Tetragonal MgHgZn2Se4 from first principles

The starting structure is a calculated one from the Alexandria database (agm004872762).

Method
We optimised the atoms and lattice with plane-wave r2SCAN in our DFT code, keeping the symmetry. For comparison we relaxed it with the hybrid HSE06 (our DFT code), PBEsol (our DFT code) and the machine-learned potential SevenNet-0.

Computing times, on virtual CPUs of a shared AMD EPYC server
Method | k-points | One run
r2SCAN (our DFT code) | 6×6×6 | 84 s on 1 CPU
PBEsol (our DFT code) | 6×6×6 | 52 s on 1 CPU
MS0 (VASP) | 6×6×6 | not given
r2SCAN+D4 (our DFT code) | 6×6×6 | 50 s on 1 CPU
DD-r2SCANH (our DFT code) | 4×4×4 | 89 s on 2 CPUs
HSE06 (our DFT code) | 3×3×3 | 82 s on 1 CPU
SevenNet-0 | n/a | under 1 s on 1 CPU
One run is the wall time to compute the 8-atom cell from scratch, at fixed geometry with those k-points, plus any analysis of its bands, orbitals and charges, which differs between methods. One run of DD-r2SCANH (our DFT code) leaves out the run for its permittivity. Semilocal runs correct the energies, forces and stresses of HSE06 (our DFT code) for a coarse k-mesh, and a single run's time leaves them out.

Spin-orbit coupling is left out of the properties listed below, though the crystal holds Hg. The HSE06 k-mesh is coarse, which can put its gap about 0.05 eV off.

Structure
data_MgHgZn2Se4
_symmetry_space_group_name_H-M 'I-42m'
_symmetry_Int_Tables_number 121
_cell_length_a 5.819
_cell_length_b 5.819
_cell_length_c 11.886
_cell_angle_alpha 90
_cell_angle_beta 90
_cell_angle_gamma 90
loop_
_atom_site_label
_atom_site_fract_x
_atom_site_fract_y
_atom_site_fract_z
Mg1 0 0 0
Zn1 0 0.5 0.25
Se1 0.2579 0.2579 0.3648
Hg1 0 0 0.5

Mg has 4 Se at 2.56 Å; Zn has 4 Se at 2.47 Å; Hg has 4 Se at 2.66 Å.

Stability
At 0 K, r2SCAN finds no imaginary vibration at the zone centre.

Properties
Band gap (eV): r2SCAN gives 1.44, HSE06 gives 1.91, PBEsol gives 0.89
Formation energy (eV/atom): r2SCAN gives −0.837, HSE06 gives −0.856, PBEsol gives −0.674, SevenNet-0 gives −0.706
Volume per atom (Å³): r2SCAN gives 25.16, HSE06 gives 25.40, PBEsol gives 24.76, SevenNet-0 gives 26.22
Mean static permittivity: r2SCAN gives 11.0
Bulk modulus (GPa): HSE06 gives 55, PBEsol gives 56, SevenNet-0 gives 50
Harmonic-mean electron mass (m_e): r2SCAN gives 0.131, HSE06 gives 0.136, PBEsol gives 0.089

In r2SCAN the gap is direct; the valence edge is mainly Se p.